Relaxed structures: FeCoNi

A uniaxial stress strained FeCoNi along [0001]. Positive strain is tensile. The atoms and the rest of the lattice relaxed, so that the only stress is the imposed one.

FeCoNi (P3m1), -2% uniaxial strain along [0001], spin-polarized, relaxed in PBEsol (VASP):
{"group": "P3m1", "cell": {"a": 2.47, "c": 5.975}, "sites": [["Co", "1c", "2/3", "1/3", 0.6679], ["Fe", "1b", "1/3", "2/3", 0.3327], ["Ni", "1a", 0, 0, 0.9993]]}

FeCoNi (P3m1), -1% uniaxial strain along [0001], spin-polarized, relaxed in PBEsol (VASP):
{"group": "P3m1", "cell": {"a": 2.463, "c": 6.036}, "sites": [["Co", "1c", "2/3", "1/3", 0.6685], ["Fe", "1b", "1/3", "2/3", 0.3324], ["Ni", "1a", 0, 0, 0.9991]]}

FeCoNi (P3m1), +1% uniaxial strain along [0001], spin-polarized, relaxed in PBEsol (VASP):
{"group": "P3m1", "cell": {"a": 2.452, "c": 6.158}, "sites": [["Co", "1c", "2/3", "1/3", 0.6692], ["Fe", "1b", "1/3", "2/3", 0.3319], ["Ni", "1a", 0, 0, 0.9989]]}

FeCoNi (P3m1), +2% uniaxial strain along [0001], spin-polarized, relaxed in PBEsol (VASP):
{"group": "P3m1", "cell": {"a": 2.447, "c": 6.219}, "sites": [["Co", "1c", "2/3", "1/3", 0.6694], ["Fe", "1b", "1/3", "2/3", 0.3318], ["Ni", "1a", 0, 0, 0.9988]]}

FeCoNi (P3m1), +2% uniaxial strain along [0001], other dimensions held, spin-polarized, relaxed in PBEsol (VASP):
{"group": "P3m1", "cell": {"a": 2.457, "c": 6.219}, "sites": [["Co", "1c", "2/3", "1/3", 0.6694], ["Fe", "1b", "1/3", "2/3", 0.3318], ["Ni", "1a", 0, 0, 0.9989]]}
